Relaxed structures: CaCoF5

In CaCoF5, one Ca atom in 4 was replaced by Sr or Bi. All runs used one cell of 28 atoms, in which the atoms and the lattice relaxed.

CaCoF5 (C2/c), spin-polarized, not the ground state, relaxed in HSE06 (our DFT code):
{"group": "C2/c", "cell": {"a": 8.979, "b": 6.501, "c": 7.608, "beta": 115.06}, "sites": [["Ca", "4e", 0, 0.4557, 0.75], ["Co", "4a", 0, 0, 0], ["F", "4e", 0, 0.0847, 0.75], ["F", "8f", 0.0104, 0.2966, 0.4694], ["F", "8f", 0.2235, 0.0176, 0.1148]]}

CaCoF5 (C2/c), spin-polarized, not the ground state, relaxed in LDA+U (SIESTA):
{"group": "C2/c", "cell": {"a": 8.459, "b": 6.174, "c": 7.419, "beta": 111.96}, "sites": [["Ca", "4e", 0, 0.4589, 0.75], ["Co", "4a", 0, 0, 0], ["F", "4e", 0, 0.0875, 0.75], ["F", "8f", 0.055, 0.302, 0.4891], ["F", "8f", 0.2223, 0.0756, 0.1158]]}

Sr substituting for Ca in CaCoF5 (C2/c), 1 in 4, spin-polarized, not the ground state, relaxed in r2SCAN (our DFT code):
28
Lattice="0 -6.5254 0 1.2787 3.2627 6.9302 -9.0477 0 -0.0308" pbc="T T T"
F -4.697 -5.21 0.086
F -0.235 -1.924 0.22
F -7.477 -0.073 0.704
F -2.884 -3.399 0.819
Ca -0.811 -3.547 1.729
F -5.335 -2.82 1.713
Sr -5.335 -0.336 1.713
F -0.811 0.59 1.729
F -7.786 -3.399 2.608
F -3.193 -0.073 2.723
F -1.388 -1.924 3.237
F -5.973 1.316 3.34
Co -6.182 -3.284 3.476
Co -1.547 0.021 3.473
F -1.754 -4.558 3.672
F -6.404 -1.365 3.737
F 0.094 0.14 4.24
F -4.531 -3.14 4.255
Ca -2.443 -2.96 5.127
F -7.042 -3.819 5.167
F -2.349 -0.556 5.19
Ca -6.948 0.303 5.23
F -0.438 -3.123 6.147
F -4.861 0.123 6.102
F -2.988 1.898 6.62
F -7.638 -1.295 6.685
Co 1.203 -3.241 6.914
Co -3.209 -0.021 6.881

Sr substituting for Ca in CaCoF5 (C2/c), 1 in 4, spin-polarized, not the ground state, relaxed in PBEsol (our DFT code):
28
Lattice="0 -6.5219 0 1.2827 3.2609 6.9293 -9.0427 0 -0.037" pbc="T T T"
F -4.689 -5.216 0.087
F -0.225 -1.934 0.22
F -7.468 -0.067 0.703
F -2.879 -3.387 0.809
Ca -0.81 -3.54 1.728
F -5.331 -2.789 1.709
Sr -5.331 -0.333 1.709
F -0.81 0.611 1.728
F -7.783 -3.387 2.609
F -3.194 -0.067 2.715
F -1.395 -1.934 3.235
F -5.973 1.306 3.332
Co -6.174 -3.282 3.472
Co -1.548 0.021 3.47
F -1.748 -4.546 3.667
F -6.387 -1.353 3.731
F -4.52 -3.147 4.248
F 0.093 0.13 4.241
Ca -2.437 -2.963 5.127
F -7.027 -3.839 5.165
F -2.352 -0.578 5.183
Ca -6.942 0.298 5.221
F -0.43 -3.131 6.144
F -4.859 0.114 6.099
F -2.992 1.908 6.617
F -7.631 -1.285 6.68
Co 1.211 -3.24 6.915
Co -3.205 -0.021 6.876

Sr substituting for Ca in CaCoF5 (C2/c), 1 in 4, spin-polarized, not the ground state, relaxed in HSE06 (our DFT code):
28
Lattice="0 -6.5492 0 1.272 3.2746 6.9576 -9.0606 0 -0.0198" pbc="T T T"
F -4.686 -5.217 0.097
F -0.219 -1.922 0.217
F -7.487 -0.068 0.72
F -2.889 -3.395 0.813
Ca -0.815 -3.548 1.737
F -5.345 -2.834 1.727
Sr -5.345 -0.322 1.727
F -0.815 0.571 1.737
F -7.801 -3.395 2.641
F -3.203 -0.068 2.734
F -1.41 -1.922 3.257
F -6.003 1.332 3.357
Co -6.191 -3.294 3.497
Co -1.56 0.02 3.488
F -1.753 -4.588 3.686
F -6.394 -1.379 3.752
F -4.536 -3.166 4.267
F 0.081 0.126 4.257
F -7.045 -3.812 5.201
Ca -2.45 -2.985 5.157
F -2.373 -0.538 5.21
Ca -6.967 0.29 5.255
F -4.881 0.109 6.145
F -0.438 -3.149 6.175
F -7.665 -1.313 6.726
F -3.023 1.896 6.659
Co 1.203 -3.255 6.943
Co -3.227 -0.019 6.915

Sr substituting for Ca in CaCoF5 (C2/c), 1 in 4, spin-polarized, not the ground state, relaxed in LDA+U (SIESTA):
28
Lattice="0 -6.168 0 1.3222 3.084 6.9991 -8.4439 0 -0.1992" pbc="T T T"
F -0.591 -1.884 0.044
F -6.967 -0.55 0.488
F -2.726 -3.606 0.844
F -4.947 -2.599 1.625
Sr -4.947 -0.183 1.625
Ca -0.725 -3.347 1.725
F -0.725 0.513 1.725
F -7.168 -3.606 2.406
F -2.927 -0.55 2.763
Co -5.722 -3.068 3.367
F -0.859 -1.884 3.406
F -5.144 1.267 3.447
F -1.919 -4.321 3.508
F -6.248 -1.224 3.459
Co -1.358 -0.009 3.477
F -4.205 -2.58 4.235
F 0.203 0.526 4.205
F -6.595 -3.595 5.01
Ca -2.197 -2.819 5.111
Ca -6.375 0.265 5.139
F -1.977 -0.511 5.239
F -4.367 0.504 6.014
F -0.331 -2.558 6.244
F -6.652 -1.237 6.741
F -3.428 -1.817 6.803
F -2.324 1.86 6.791
Co -2.85 0.016 6.883
Co 1.23 -3.093 6.972

Bi substituting for Ca in CaCoF5 (C2/c), 1 in 4, spin-polarized, not the ground state, relaxed in r2SCAN (our DFT code):
28
Lattice="0 -6.5348 0 1.2677 3.2674 6.8883 -9.0056 0 -0.0241" pbc="T T T"
F -4.725 -5.244 0.197
F -0.185 -1.938 0.251
F -2.856 -3.41 0.798
F -7.341 -0.08 0.785
Ca -0.809 -3.582 1.719
F -5.312 -2.717 1.707
Bi -5.312 -0.31 1.707
F -0.809 0.576 1.719
F -7.767 -3.41 2.616
F -3.282 -0.08 2.629
F -1.432 -1.938 3.187
F -5.899 1.291 3.218
Co -1.555 0.003 3.45
Co -6.147 -3.266 3.462
F -1.802 -4.592 3.643
F -6.337 -1.297 3.651
F -4.481 -3.131 4.235
F 0.084 0.116 4.259
Ca -2.414 -2.955 5.069
F -2.418 -0.596 5.142
F -6.938 -3.863 5.16
Ca -6.942 0.312 5.233
F -0.434 -3.151 6.067
F -4.874 0.136 6.067
F -7.553 -1.325 6.66
F -3.019 1.971 6.651
Co -3.209 0.001 6.84
Co 1.205 -3.265 6.876

Bi substituting for Ca in CaCoF5 (C2/c), 1 in 4, spin-polarized, not the ground state, relaxed in PBEsol (our DFT code):
28
Lattice="0 -6.5283 0 1.2697 3.2641 6.8908 -8.9934 0 -0.0289" pbc="T T T"
F -4.707 -5.24 0.187
F -0.187 -1.945 0.247
F -2.849 -3.392 0.793
F -7.33 -0.091 0.779
Ca -0.807 -3.577 1.719
F -5.303 -2.692 1.705
Bi -5.303 -0.311 1.705
F -0.807 0.585 1.719
F -7.758 -3.392 2.617
F -3.277 -0.091 2.631
F -1.426 -1.945 3.191
F -5.9 1.288 3.222
Co -6.138 -3.261 3.463
Co -1.547 0.001 3.45
F -1.797 -4.582 3.638
F -6.317 -1.287 3.651
F -4.471 -3.137 4.23
F 0.091 0.114 4.261
Ca -2.409 -2.954 5.066
F -2.409 -0.607 5.141
F -6.928 -3.871 5.159
Ca -6.928 0.31 5.234
F -0.435 -3.15 6.068
F -4.866 0.128 6.07
F -3.02 1.977 6.649
F -7.54 -1.318 6.662
Co -3.199 0.003 6.837
Co 1.204 -3.263 6.879
